Relaxed structures: WMoO6

One point defect at a time was put into WMoO6: O vacancy (next to 1 Mo); W-on-Mo antisite; Mo-on-W antisite. The perfect cell has 32 atoms. Its lattice was held, and the atoms relaxed.

A neutral O vacancy (next to 1 Mo) in WMoO6 (P4mm), 32-atom cell, spin-polarized, relaxed in PBE:
{"group": "I4mm", "cell": {"a": 10.628, "c": 8.21}, "sites": [["Mo", "2a", 0, 0, 0.2743], ["Mo", "2a", 0, 0, 0.7206], ["Mo", "4b", 0, 0.5, 0.2036], ["O", "2a", 0, 0, 0.498], ["O", "4b", 0, 0.5, 0.4955], ["O", "8c", 0.1221, 0.1221, 0.7686], ["O", "8c", 0.1233, 0.1233, 0.2397], ["O", "8c", 0.2423, 0.2423, 0.4971], ["O", "16e", 0.1254, 0.3741, 0.7437], ["W", "8c", 0.2498, 0.2498, 0.284]]}

A neutral W-on-Mo antisite in WMoO6 (P4mm), 32-atom cell, relaxed in PBE:
{"group": "I4mm", "cell": {"a": 10.628, "c": 8.21}, "sites": [["Mo", "2a", 0, 0, 0.7103], ["Mo", "4b", 0, 0.5, 0.21], ["O", "2a", 0, 0, 0.5011], ["O", "2a", 0, 0, 0], ["O", "4b", 0, 0.5, 0.0019], ["O", "8c", 0.1248, 0.1248, 0.7486], ["O", "8c", 0.125, 0.125, 0.2512], ["O", "8c", 0.2492, 0.2492, 0.0005], ["O", "16e", 0.1247, 0.3751, 0.75], ["W", "2a", 0, 0, 0.2112], ["W", "8c", 0.2498, 0.2498, 0.7881]]}

A neutral Mo-on-W antisite in WMoO6 (P4mm), 32-atom cell, relaxed in PBE:
{"group": "I4mm", "cell": {"a": 10.628, "c": 8.21}, "sites": [["Mo", "2a", 0, 0, 0.0395], ["Mo", "8c", 0.2497, 0.2497, 0.9599], ["O", "2a", 0, 0, 0.2489], ["O", "2a", 0, 0, 0.7499], ["O", "4b", 0, 0.5, 0.2507], ["O", "8c", 0.125, 0.125, 0.0012], ["O", "8c", 0.1252, 0.1252, 0.4985], ["O", "8c", 0.2491, 0.2491, 0.7517], ["O", "16e", 0.1251, 0.3747, 0], ["W", "2a", 0, 0, 0.5385], ["W", "4b", 0, 0.5, 0.0382]]}
